Relaxed structures: SrSnO3

In SrSnO3, one Sr atom in 8 was replaced by Sc, Rb or Bi. All runs used one cell of 40 atoms, in which the atoms and the lattice relaxed.

SrSnO3 (Pnma), relaxed in CAM-B3LYP:
{"group": "Pnma", "cell": {"a": 5.726, "b": 8.077, "c": 5.709}, "sites": [["O", "4c", 0.0142, 0.75, 0.9336], ["O", "8d", 0.2175, 0.5349, 0.283], ["Sn", "4a", 0, 0, 0], ["Sr", "4c", 0.0272, 0.25, 0.5055]]}

Sc substituting for Sr in SrSnO3 (Pnma), 1 in 8, relaxed in r2SCAN:
40
Lattice="-5.7601 0 5.6812 5.7747 0 5.6958 0.0073 8.0722 5.6885" pbc="T T T"
Sr -0.164 1.971 2.899
O 1.28 0.299 4.117
O 1.265 3.631 4.06
O -1.653 0.237 4.498
O 4.104 0.363 4.502
O -1.663 3.673 4.495
O -0.058 6.054 4.847
Sr -3.09 1.99 5.612
Sr 2.678 2.046 5.619
Sn 0.003 4.055 5.628
O 0.079 1.996 6.125
O 1.65 4.347 6.897
O -1.26 4.446 7.262
O -1.26 7.662 7.262
O -2.727 2.013 8.075
O 3.04 2.024 8.083
Sn -2.872 4.039 8.531
Sn 2.932 4.059 8.55
Sr 0.237 6.054 8.512
Sn -2.872 8.069 8.531
Sr -0.157 2.065 8.588
O -3.244 6.054 8.975
O 2.711 6.054 8.96
O 1.272 0.405 9.748
O 1.287 3.737 9.806
O -1.645 3.799 10.186
O -0.097 6.054 10.942
Sn 0.01 4.057 11.407
Sr -2.673 6.054 11.423
Sr 3.076 6.054 11.384
Sn 0.01 8.051 11.407
O 0.086 2.04 11.814
O -4.11 7.762 12.579
O 1.541 4.537 12.732
O 1.541 7.571 12.732
O -1.073 4.55 13.165
O -1.073 7.558 13.165
Sc 0.392 6.054 14.015
Sn -2.828 8.049 14.231
Sn 0.018 8.053 17.005

Sc substituting for Sr in SrSnO3 (Pnma), 1 in 8, relaxed in PBEsol:
40
Lattice="-5.7652 0 5.6644 5.7794 0 5.6785 0.0071 8.0619 5.6714" pbc="T T T"
Sr -0.19 1.967 2.899
O 1.251 3.606 4.029
O 1.266 0.319 4.085
O -1.671 0.264 4.502
O 4.092 0.384 4.508
O -1.68 3.647 4.501
O -0.081 6.046 4.807
Sr -3.119 1.981 5.587
Sr 2.654 2.05 5.594
Sn 0.005 4.05 5.61
O 0.108 1.995 6.135
O 1.668 4.365 6.86
O -1.245 4.461 7.255
O -1.245 7.632 7.255
O -2.711 2.011 8.022
O 3.062 2.02 8.029
Sn -2.875 4.036 8.504
Sn 2.937 4.053 8.524
Sr 0.265 6.046 8.472
Sn -2.875 8.057 8.504
Sr -0.183 2.064 8.57
O -3.267 6.046 8.977
O 2.703 6.046 8.964
O 1.258 0.425 9.701
O 1.273 3.712 9.757
O -1.663 3.767 10.174
O -0.132 6.046 10.871
Sn 0.011 4.052 11.372
Sr -2.65 6.046 11.392
Sr 3.106 6.046 11.363
Sn 0.011 8.041 11.372
O 0.115 2.036 11.806
O -4.097 7.728 12.524
O 1.549 4.565 12.683
O 1.549 7.528 12.683
O -1.058 4.559 13.142
O -1.058 7.534 13.142
Sc 0.396 6.046 13.976
Sn -2.828 8.04 14.188
Sn 0.019 8.042 16.953

Rb substituting for Sr in SrSnO3 (Pnma), 1 in 8, spin-polarized, relaxed in r2SCAN:
40
Lattice="-5.7555 0 5.7695 5.7211 0 5.735 -0.0172 8.1062 5.7523" pbc="T T T"
Sr -0.117 2.026 2.901
O 1.258 0.234 4.145
O 1.325 3.785 4.215
O -1.564 0.32 4.434
O 4.147 0.295 4.445
O -1.591 3.758 4.463
O -0.167 6.08 5.605
Sn -0.008 0 5.749
Sn -5.752 0.005 5.769
Sr -2.97 2.008 5.77
Sr 2.768 2.046 5.753
Sn -0.014 4.048 5.752
O 0.102 2.031 6.099
O 1.55 4.351 7.047
O -1.3 4.204 7.356
O -1.3 7.955 7.356
O -2.927 2.025 8.311
O 2.811 2.028 8.294
Sn -2.906 4.056 8.639
Sn 2.836 4.055 8.624
Sr 0.051 6.08 8.569
Sn 2.836 8.104 8.624
Sr -0.134 2.027 8.653
O -2.754 6.08 8.979
O 2.761 6.08 8.979
O 1.241 3.82 9.897
O 1.308 0.268 9.967
O -1.581 3.733 10.186
O -0.149 6.08 11.148
Sn -0.025 4.053 11.501
Sr -2.79 6.08 11.536
Sr 2.943 6.08 11.519
O 0.085 2.023 11.852
O 1.611 4.274 12.721
O 1.611 7.885 12.721
O -4.205 7.809 12.817
O -1.421 4.147 12.996
O -1.421 8.012 12.996
Rb 0.003 6.08 14.373
Sn 2.815 8.103 14.374

Rb substituting for Sr in SrSnO3 (Pnma), 1 in 8, spin-polarized, relaxed in PBEsol:
40
Lattice="-5.7503 0 5.7491 5.7299 0 5.7286 -0.0102 8.1029 5.7388" pbc="T T T"
Sr -0.178 2.025 2.903
O 1.23 0.298 4.1
O 1.29 3.708 4.166
O -1.595 0.337 4.459
O 4.122 0.309 4.473
O -1.618 3.742 4.483
O -0.157 6.077 5.548
Sn 0.002 0 5.734
Sr -3.008 2.01 5.737
Sr 2.732 2.042 5.727
Sn -0.005 4.042 5.738
O 0.106 2.028 6.142
O 1.596 4.37 6.993
O -1.259 4.267 7.373
O -1.259 7.887 7.373
O -2.838 2.025 8.237
O 2.902 2.027 8.227
Sr 0.091 6.077 8.543
Sr -0.188 2.026 8.642
Sn -2.903 4.056 8.616
Sn 2.841 4.054 8.609
Sn 2.841 8.101 8.609
O -2.782 6.077 9.011
O 2.728 6.077 9.013
O 1.219 3.754 9.839
O 1.28 0.344 9.905
O -1.605 3.714 10.197
O -0.128 6.077 11.073
Sn -0.015 0.009 11.477
Sn -0.008 4.052 11.473
Sr -2.722 6.077 11.527
Sr 3.008 6.077 11.513
O 0.096 2.023 11.881
O 1.667 4.285 12.652
O -4.155 7.784 12.742
O 1.667 7.87 12.652
O -1.378 4.212 12.993
O -1.378 7.942 12.993
Rb 0.05 6.077 14.341
Sn 2.827 8.098 14.345

Bi substituting for Sr in SrSnO3 (Pnma), 1 in 8, relaxed in r2SCAN:
40
Lattice="-5.7851 0 5.7391 5.7822 0 5.7362 -0.0015 8.115 5.7377" pbc="T T T"
Sn -2.871 0.014 2.871
Sr -0.168 2.03 2.908
O 1.266 0.315 4.13
O 1.236 3.769 4.08
O -1.655 0.293 4.514
O 4.129 0.322 4.516
O -1.655 3.735 4.517
O -0.068 6.086 5.232
Sr -3.081 2.012 5.684
Sr 2.702 2.046 5.683
Sn -0.006 4.047 5.729
O 0.098 2.012 6.153
O 1.638 4.349 6.972
O -1.267 4.404 7.353
O -1.267 7.769 7.353
O -2.786 2.028 8.175
O 2.998 2.029 8.174
Sr -0.169 2.028 8.646
Sn -2.872 4.043 8.609
Sn 2.896 4.063 8.617
Sr 0.209 6.086 8.561
Sn 2.896 8.11 8.617
O -3.09 6.086 9.036
O 2.757 6.086 9.011
O 1.235 0.289 9.817
O 1.264 3.742 9.868
O -1.657 3.765 10.252
O -0.121 6.086 11.039
Sn -0.008 0.01 11.467
Sn -0.009 4.067 11.464
Sr -2.724 6.086 11.539
Sr 3.087 6.086 11.483
Sn -0.009 8.105 11.464
O 0.097 2.046 11.891
O -4.147 7.823 12.711
O 1.57 4.477 12.785
O 1.57 7.695 12.785
O -1.211 4.423 13.152
O -1.211 7.75 13.152
Bi 0.316 6.086 14.248

Bi substituting for Sr in SrSnO3 (Pnma), 1 in 8, relaxed in PBEsol:
40
Lattice="-5.7954 0 5.7229 5.7863 0 5.7138 -0.0045 8.1054 5.7184" pbc="T T T"
Sn -2.875 0.014 2.861
Sr -0.204 2.031 2.907
O 1.209 3.758 4.037
O 1.242 0.344 4.089
O -1.681 0.321 4.524
O 4.11 0.349 4.522
O -1.681 3.704 4.526
O -0.107 6.079 5.185
Sr -3.119 2.008 5.661
Sr 2.672 2.045 5.656
Sn -0.01 4.041 5.712
O 0.124 2.01 6.164
O 1.659 4.374 6.924
O -1.248 4.42 7.351
O -1.248 7.738 7.351
O -2.769 2.025 8.118
O 3.021 2.028 8.113
Sr 0.232 6.079 8.523
Sr -0.208 2.021 8.626
Sn -2.879 4.039 8.579
Sn 2.892 4.057 8.588
Sn 2.892 8.101 8.588
O -3.095 6.079 9.036
O 2.741 6.079 9.018
O 1.205 0.295 9.756
O 1.237 3.709 9.807
O -1.686 3.732 10.242
O -0.152 6.079 10.968
Sn -0.015 0.012 11.431
Sn -0.012 4.063 11.425
Sn -0.012 8.096 11.425
Sr -2.699 6.079 11.506
Sr 3.112 6.079 11.461
O 0.119 2.042 11.883
O -4.137 7.784 12.647
O 1.593 4.488 12.712
O 1.593 7.67 12.712
O -1.201 4.437 13.13
O -1.201 7.721 13.13
Bi 0.315 6.079 14.211
